Relaxed structures: Pt3NiAl5

Films of Pt3NiAl5 with (11-20) faces were cut to different thicknesses. Each has the bulk's composition, and bare surfaces. Indices refer to the conventional cell of the ordered crystal (P3m1). On the cubic axes of the simpler crystal in which Al and Ni aren't told apart, (11-20) is of the type {110}. The in-plane lattice was held at the bulk's, and all atoms relaxed.

The (11-20) surface of Pt3NiAl5 (P3m1), 4.1 Å film, relaxed in r2SCAN:
18
Lattice="10.0983 0 0 0 7.1813 0 0 0 15.0688" pbc="T T F"
Al 0.696 0.99 6.307
Pt 3.073 1.468 6.282
Al 9.374 5.854 6.483
Pt 0.233 3.479 6.554
Al 7.849 3.657 6.693
Al 2.743 3.901 6.696
Pt 6.811 5.924 6.686
Ni 4.157 6.14 6.798
Al 5.458 0.903 6.967
Al 5.458 4.494 8.101
Ni 4.157 2.549 8.27
Al 7.849 0.067 8.376
Al 2.743 0.31 8.373
Pt 6.811 2.333 8.383
Pt 0.233 7.07 8.515
Al 9.374 2.264 8.586
Al 0.696 4.581 8.762
Pt 3.073 5.058 8.787

The (11-20) surface of Pt3NiAl5 (P3m1), 4.1 Å film, relaxed in PBEsol:
18
Lattice="10.0844 0 0 0 7.167 0 0 0 15.0688" pbc="T T F"
Al 0.702 1.003 6.309
Pt 3.086 1.441 6.287
Al 9.349 5.847 6.487
Pt 0.222 3.48 6.556
Al 7.819 3.636 6.667
Al 2.737 3.881 6.683
Pt 6.798 5.914 6.676
Ni 4.156 6.136 6.809
Al 5.47 0.914 6.941
Al 5.47 4.497 8.128
Ni 4.156 2.552 8.259
Al 7.819 0.052 8.402
Al 2.737 0.297 8.386
Pt 6.798 2.33 8.393
Pt 0.222 7.064 8.513
Al 9.349 2.263 8.581
Al 0.702 4.586 8.76
Pt 3.086 5.025 8.781

The (11-20) surface of Pt3NiAl5 (P3m1), 6.2 Å film, relaxed in r2SCAN:
27
Lattice="10.0983 0 0 0 7.1813 0 0 0 17.1375" pbc="T T F"
Pt 3.112 1.064 6.326
Al 0.687 1.202 6.38
Pt 0.055 3.631 6.546
Al 9.327 6.022 6.466
Pt 6.834 6.057 6.607
Al 7.707 3.761 6.702
Al 2.552 3.337 6.792
Ni 4.309 6.109 6.77
Al 5.499 0.984 7.011
Pt 0.126 0.035 8.569
Al 7.73 0.035 8.569
Al 2.8 0.108 8.569
Ni 4.193 2.34 8.569
Pt 6.811 2.445 8.569
Al 9.351 2.412 8.569
Al 0.857 4.839 8.569
Pt 3.33 4.772 8.569
Al 5.815 4.855 8.569
Al 5.499 0.984 10.126
Al 2.552 3.337 10.346
Al 7.707 3.761 10.435
Ni 4.309 6.109 10.368
Pt 6.834 6.057 10.53
Pt 0.055 3.631 10.592
Al 9.327 6.022 10.672
Pt 3.112 1.064 10.811
Al 0.687 1.202 10.758

The (11-20) surface of Pt3NiAl5 (P3m1), 6.2 Å film, relaxed in PBEsol:
27
Lattice="10.0844 0 0 0 7.167 0 0 0 17.1375" pbc="T T F"
Pt 3.108 1.046 6.325
Al 0.682 1.203 6.366
Pt 0.058 3.627 6.541
Al 9.315 6.015 6.466
Pt 6.826 6.046 6.607
Al 7.69 3.747 6.689
Al 2.559 3.329 6.783
Ni 4.309 6.088 6.776
Al 5.488 0.983 7.012
Pt 0.139 0.046 8.569
Al 7.727 0.038 8.569
Al 2.802 0.109 8.569
Ni 4.178 2.34 8.569
Pt 6.798 2.443 8.569
Al 9.34 2.415 8.569
Al 0.849 4.83 8.569
Pt 3.315 4.764 8.569
Al 5.798 4.852 8.569
Al 5.488 0.983 10.125
Al 2.559 3.329 10.355
Al 7.69 3.747 10.449
Ni 4.309 6.088 10.361
Pt 6.826 6.046 10.53
Pt 0.058 3.627 10.596
Al 9.315 6.015 10.672
Pt 3.108 1.046 10.813
Al 0.682 1.203 10.772

The (11-20) surface of Pt3NiAl5 (P3m1), 8.3 Å film, relaxed in r2SCAN:
36
Lattice="10.0983 0 0 0 7.1813 0 0 0 19.2063" pbc="T T F"
Pt 3.133 1.125 6.321
Al 0.716 1.219 6.382
Pt 0.062 3.614 6.541
Al 9.243 5.956 6.514
Al 7.7 3.711 6.641
Pt 6.756 5.991 6.657
Ni 4.246 6.097 6.698
Al 2.583 3.408 6.798
Al 5.479 0.952 7.04
Pt 0.068 0.02 8.494
Al 2.717 0.104 8.501
Pt 6.829 2.4 8.52
Ni 4.238 2.428 8.569
Al 9.346 2.422 8.584
Al 0.857 4.798 8.609
Pt 3.33 4.843 8.589
Al 5.82 4.778 8.645
Al 7.661 7.175 8.625
Al 0.857 1.208 10.598
Al 5.82 1.187 10.561
Pt 3.33 1.252 10.617
Al 7.661 3.585 10.581
Ni 4.238 6.019 10.637
Al 9.346 6.013 10.623
Pt 0.068 3.61 10.712
Al 2.717 3.694 10.705
Pt 6.829 5.991 10.686
Al 5.479 4.542 12.166
Al 2.583 6.999 12.408
Pt 6.756 2.401 12.549
Ni 4.246 2.506 12.508
Al 7.7 0.12 12.566
Pt 0.062 0.023 12.665
Al 9.243 2.366 12.692
Al 0.716 4.81 12.824
Pt 3.133 4.716 12.885

The (11-20) surface of Pt3NiAl5 (P3m1), 8.3 Å film, relaxed in PBEsol:
36
Lattice="10.0844 0 0 0 7.167 0 0 0 19.2063" pbc="T T F"
Pt 3.068 0.994 6.222
Al 0.643 1.199 6.301
Pt 0.08 3.623 6.535
Al 9.257 5.993 6.473
Al 7.709 3.749 6.662
Pt 6.768 6.022 6.679
Ni 4.28 6.069 6.745
Al 2.583 3.23 6.894
Al 5.383 0.966 7.12
Pt 0.093 0.047 8.504
Al 2.74 0.117 8.478
Pt 6.838 2.415 8.522
Al 7.676 0.019 8.634
Al 9.358 2.437 8.577
Al 0.846 4.813 8.591
Pt 3.293 4.807 8.573
Al 5.794 4.788 8.648
Ni 4.266 2.466 8.688
Ni 4.266 6.05 10.518
Al 0.846 1.229 10.615
Pt 3.293 1.224 10.633
Al 5.794 1.204 10.558
Al 7.676 3.602 10.572
Al 9.358 6.021 10.63
Pt 0.093 3.631 10.703
Al 2.74 3.7 10.728
Pt 6.838 5.998 10.684
Al 5.383 4.55 12.086
Al 2.583 6.814 12.313
Al 7.709 0.165 12.544
Pt 6.768 2.438 12.528
Ni 4.28 2.485 12.461
Pt 0.08 0.039 12.672
Al 9.257 2.409 12.733
Al 0.643 4.782 12.905
Pt 3.068 4.577 12.984
